Hexagonal Mo4AlSiN2 from first principles

Mo4AlSiN2 was derived from Ti4AlSiN2 (P-6m2) by replacing Ti by Mo.

We optimised the atoms and lattice with plane-wave r2SCAN in our DFT code, keeping the symmetry. We then ran the hybrid HSE06 (our DFT code) on the result. For comparison we relaxed it with PBEsol (our DFT code) and the machine-learned potential PET-MAD-S 1.6.

Computing times, on virtual CPUs of a shared AMD EPYC server
Method | k-points | One run
r2SCAN (our DFT code) | 14×14×3 | 72 s on 1 CPU
PBEsol (our DFT code) | 14×14×3 | 47 s on 1 CPU
v2-sregTM (VASP) | 14×14×3 | not given
r2SCAN+rVV10 (VASP) | 14×14×3 | not given
HSE06 (our DFT code) | 11×11×3 | 39 s on 4 CPUs
PET-MAD-S 1.6 | n/a | under 1 s on 1 CPU
One run is the wall time to compute the 8-atom cell from scratch, at fixed geometry with those k-points, plus any analysis of its bands, orbitals and charges, which differs between methods.

HSE06 tends to make a metal's bands too wide and its moments too large, so a GGA is often nearer to measurement. The density of states is a broadened average over interpolated bands, and can be 20% or more from the value at the Fermi level itself.

The crystal is hexagonal (P-6m2). Its primitive cell in extended XYZ format, in Å:
8
Lattice="2.8441 0 0 -1.422 2.463 0 0 0 14.2519" pbc="T T T"
N 1.422 0.821 3.639
N 1.422 0.821 10.613
Al 0 0 0
Si 0 1.642 7.126
Mo 0 0 5.052
Mo 0 0 9.2
Mo 0 1.642 2.247
Mo 0 1.642 12.004

At 0 K, PBEsol finds it unstable against strain.

Property | r2SCAN | HSE06 | PBEsol | PET-MAD-S 1.6
Formation energy (eV/atom) | −0.203 | n/a | −0.279 | −0.337
Volume per atom (Å³) | 12.48 | n/a | 12.35 | 12.37
Density of states at E_F (states/eV per atom) | 0.82 | 0.58 | 0.97 | n/a
Highest phonon at Γ (cm⁻¹) | n/a | n/a | 615 | 574

It has no band gap in r2SCAN, and the states at the Fermi level are mainly Mo d. It has none in HSE06 either.